NbTaMo4 (Cmm2)

NbTaMo4 was modelled from NbWMo4 (Cmm2; itself made from Mo by substitution) by replacing W by Ta.

Our DFT code relaxed the cell in r2SCAN, with our DFT code's soft PAW datasets, plane waves to 500 eV, Gaussian smearing of 0.1 eV. A copy was also relaxed with the hybrid HSE06 (our DFT code).

Computing times, on virtual CPUs of a shared AMD EPYC server
Method | k-points | One run
r2SCAN (our DFT code) | 14×14×3 | 86 s on 1 CPU
OFR2 (VASP) | 14×14×3 | not given
r2SCAN+D3(BJ)-ATM+SOC (our DFT code) | 14×14×3 | 92 s on 2 CPUs
HSE06 (our DFT code) | 11×11×3 | 71 s on 4 CPUs
HSE12 (our DFT code) | 11×11×3 | 90 s on 4 CPUs
One run is the wall time to compute the 6-atom cell from scratch, at fixed geometry with those k-points, plus any analysis of its bands, orbitals and charges, which differs between methods.

The plasma energy is the unscreened one, from the bands' slopes on the Fermi surface, which was sampled on a fine grid of its own, and not on the k-mesh. It is not the plasmon's energy, which is shifted by transitions between bands. Among metals that have been measured, Drude fits to optical data mostly come within 10% of such values for simple and noble metals. They are up to about 40% lower for transition metals and their compounds, and lower still for strongly correlated ones. The mean over directions is a root mean square. Spin-orbit coupling can matter with Ta: in tests on metals with 5d elements, it lowered the plasma energy by 5% typically and 17% at most. The resistivity is only the part that phonons cause in a perfect, ordered crystal, by the Boltzmann equation with harmonic phonons and no thermal expansion. In tests, half of 74 compounds measured 1.1 to 2 times r2SCAN's value, or 1.2 to 2.1 times PBEsol's, in part from their defects. A quarter measured more, carbides often several times as much, and a few about a third less than was computed. Spin-orbit coupling is left out, and can matter with Ta: in tests with Ta, W, Re, Ir and Pt, leaving it out put the resistivity 4 to 36% low. The mean over directions is the inverse of the mean conductivity, and is near a polycrystal's value. HSE06 tends to make a metal's bands too wide and its moments too large, so a GGA is often nearer to measurement.

The crystal is orthorhombic (Cmm2). Its primitive cell in extended XYZ format, in Å:
6
Lattice="1.5958 -2.279 0 1.5958 2.279 0 0 0 13.4644" pbc="T T T"
Nb 1.596 0 11.247
Mo 0 0 0.073
Mo 1.596 0 2.247
Mo 0 0 4.425
Mo 0 0 8.968
Ta 1.596 0 6.701

Formation energy (eV/atom): r2SCAN gives −0.074, HSE06 gives −0.075
Volume per atom (Å³): r2SCAN gives 16.32, HSE06 gives 16.12
Resistivity from phonons at 300 K (mean over directions), in μΩ cm: r2SCAN gives 6.15
Drude plasma energy (mean over directions), in eV: r2SCAN gives 7.10

It has no band gap in r2SCAN. It has none in HSE06 or HSE12 either.

At 0 K, r2SCAN finds no imaginary vibration in a supercell of 300 atoms.